Relaxed structures: WAs2

Films of WAs2 with (100) faces were cut to different thicknesses. Each has the bulk's composition, and bare surfaces. The in-plane lattice was held at the bulk's, and all atoms relaxed.

The (100) surface of WAs2 (C2/m), 4.0 Å film, relaxed in PBE:
6
Lattice="7.7432 0 0 0 3.3504 0 0 0 15.4499" pbc="T T F"
As 0.948 1.675 6.607
As 4.359 0 6.706
W 6.883 0 7.308
W 3.096 1.675 8.142
As 5.619 1.675 8.744
As 1.287 0 8.843

The (100) surface of WAs2 (C2/m), 8.0 Å film, relaxed in PBE:
12
Lattice="7.7432 0 0 0 3.3504 0 0 0 19.4496" pbc="T T F"
As 1.018 1.675 6.518
As 4.226 0 6.777
W 6.904 0 7.125
W 3.021 1.675 8.453
As 5.64 1.675 8.535
As 0.963 0 8.962
As 3.508 0 10.488
As 6.575 1.675 10.914
W 1.45 1.675 10.997
W 5.311 0 12.325
As 0.245 0 12.672
As 3.453 1.675 12.932

The (100) surface of WAs2 (C2/m), 12.0 Å film, relaxed in PBE:
18
Lattice="7.7432 0 0 0 3.3504 0 0 0 23.4493" pbc="T T F"
As 0.993 1.675 6.504
As 4.192 0 6.746
W 6.87 0 7.131
W 3.017 1.675 8.471
As 5.606 1.675 8.514
As 0.952 0 8.923
As 3.497 0 10.464
As 6.487 1.675 10.88
W 1.393 1.675 10.975
W 5.314 0 12.475
As 0.22 0 12.569
As 3.21 1.675 12.985
As 5.755 1.675 14.527
As 1.101 0 14.936
W 3.691 0 14.978
W 7.58 1.675 16.318
As 2.515 1.675 16.704
As 5.714 0 16.945

The (100) surface of WAs2 (C2/m), 16.0 Å film, relaxed in PBE:
24
Lattice="7.7432 0 0 0 3.3504 0 0 0 27.4489" pbc="T T F"
As 1.007 1.675 6.519
As 4.198 0 6.751
W 6.88 0 7.135
W 3.022 1.675 8.482
As 5.61 1.675 8.506
As 0.961 0 8.927
As 3.499 0 10.473
As 6.488 1.675 10.874
W 1.384 1.675 10.985
W 5.344 0 12.514
As 0.197 0 12.556
As 3.189 1.675 12.963
As 5.754 1.675 14.486
As 1.003 0 14.893
W 3.599 0 14.935
W 7.559 1.675 16.464
As 2.454 1.675 16.575
As 5.443 0 16.976
As 0.239 0 18.522
As 3.333 1.675 18.943
W 5.921 1.675 18.967
W 2.063 0 20.314
As 4.744 0 20.698
As 0.193 1.675 20.93
